Relaxed structures: Nb2Rh2InSb

Films of Nb2Rh2InSb with (110) faces were cut to different thicknesses. Each has the bulk's composition, and bare surfaces. Indices refer to the conventional cell of the ordered crystal (I-42d). The in-plane lattice was held at the bulk's, and all atoms relaxed.

The (110) surface of Nb2Rh2InSb (I-42d), 4.3 Å film, relaxed in r2SCAN (VASP):
12
Lattice="7.5564 -0.0009 0 -2.5309 7.1199 0 0 0 15.2447" pbc="T T F"
In 3.694 0.146 6.252
Sb 6.189 3.547 6.257
Rh 1.281 4.434 6.526
Rh 6.398 0.8 6.675
Nb 3.804 5.293 6.775
Nb 1.276 1.796 6.921
Nb 0.011 5.356 8.323
Nb 5.07 1.733 8.47
Rh 5.132 4.36 8.57
Rh 2.546 0.874 8.719
In 2.428 3.706 8.993
Sb 4.924 7.107 8.988

The (110) surface of Nb2Rh2InSb (I-42d), 4.3 Å film, relaxed in PBEsol (GPAW):
12
Lattice="7.505 -0.0004 0 -2.5132 7.0717 0 0 0 15.2447" pbc="T T F"
In 3.675 0.144 6.284
Sb 6.147 3.523 6.268
Rh 1.284 4.399 6.509
Rh 6.362 0.785 6.657
Nb 3.78 5.255 6.782
Nb 1.242 1.805 6.949
Nb -0.015 5.341 8.296
Nb 5.036 1.719 8.463
Rh 5.105 4.32 8.588
Rh 2.54 0.863 8.735
In 2.418 3.68 8.961
Sb 4.891 7.059 8.977

The (110) surface of Nb2Rh2InSb (I-42d), 6.5 Å film, relaxed in r2SCAN (VASP):
18
Lattice="7.5564 -0.0009 0 -2.5309 7.1199 0 0 0 17.4083" pbc="T T F"
Sb 6.168 3.588 6.346
In 3.706 0.077 6.365
Rh 1.249 4.413 6.621
Nb 3.722 5.339 6.614
Rh 6.37 0.83 6.702
Nb 1.236 1.808 6.69
Rh 2.5 0.871 8.736
Nb 5.072 1.753 8.704
In 2.582 3.51 8.704
Rh 5.042 4.472 8.672
Nb 0.084 5.274 8.704
Sb -2.435 7.052 8.704
Rh 6.376 0.839 10.706
Nb 3.736 5.349 10.719
Nb 1.241 1.824 10.794
Rh 1.285 4.464 10.788
In 6.194 3.601 11.043
Sb 3.71 0.105 11.062

The (110) surface of Nb2Rh2InSb (I-42d), 6.5 Å film, relaxed in PBEsol (GPAW):
18
Lattice="7.505 -0.0004 0 -2.5132 7.0717 0 0 0 17.4083" pbc="T T F"
In 3.729 0.044 6.425
Sb 6.126 3.572 6.366
Rh 1.234 4.378 6.62
Nb 3.7 5.302 6.641
Rh 6.334 0.848 6.699
Nb 1.209 1.82 6.701
Rh 2.492 0.864 8.721
Nb 5.028 1.748 8.704
In 2.555 3.494 8.704
Rh 5.013 4.434 8.688
Nb 0.069 5.249 8.704
Sb -2.426 7.01 8.704
Rh 6.314 0.819 10.709
Nb 3.682 5.323 10.707
Nb 1.235 1.81 10.767
Rh 1.279 4.443 10.789
Sb 3.677 0.103 11.042
In 6.199 3.543 10.984

The (110) surface of Nb2Rh2InSb (I-42d), 8.7 Å film, relaxed in r2SCAN (VASP):
24
Lattice="7.5564 -0.0009 0 -2.5309 7.1199 0 0 0 19.5719" pbc="T T F"
In 3.698 0.082 6.306
Sb 6.181 3.601 6.305
Rh 1.265 4.415 6.622
Nb 3.738 5.341 6.624
Rh 6.364 0.84 6.718
Nb 1.251 1.804 6.719
Nb 5.037 1.785 8.604
Rh 5.051 4.482 8.61
Nb 0.047 5.295 8.592
Rh 2.496 0.873 8.704
In 2.554 3.554 8.799
Sb -2.487 7.082 8.791
In -1.225 3.555 10.773
Sb 1.291 7.082 10.781
Rh 6.274 0.873 10.867
Nb 1.259 1.786 10.968
Rh 1.273 4.482 10.962
Nb 3.825 5.294 10.98
Rh 2.586 0.841 12.854
Nb 5.029 1.804 12.853
Rh 5.044 4.414 12.95
Nb -0.04 5.341 12.948
In 7.476 0.081 13.266
Sb 2.403 3.601 13.267

The (110) surface of Nb2Rh2InSb (I-42d), 8.7 Å film, relaxed in PBEsol (GPAW):
24
Lattice="7.505 -0.0004 0 -2.5132 7.0717 0 0 0 19.5719" pbc="T T F"
Sb 6.143 3.578 6.331
In 3.714 0.047 6.386
Rh 1.26 4.373 6.625
Nb 3.719 5.305 6.647
Rh 6.328 0.852 6.722
Nb 1.227 1.806 6.727
Nb 4.998 1.785 8.63
Rh 5.014 4.448 8.628
Nb 0.03 5.26 8.609
Rh 2.477 0.869 8.704
In 2.529 3.533 8.793
Sb -2.48 7.037 8.795
In -1.223 3.534 10.779
Sb 1.273 7.037 10.777
Rh 6.229 0.868 10.867
Nb 1.245 1.785 10.942
Rh 1.262 4.448 10.944
Nb 3.782 5.26 10.963
Nb 4.979 1.805 12.845
Rh 2.576 0.852 12.85
Rh 5.013 4.373 12.947
Nb -0.033 5.305 12.925
In 7.467 0.047 13.186
Sb 2.391 3.578 13.241
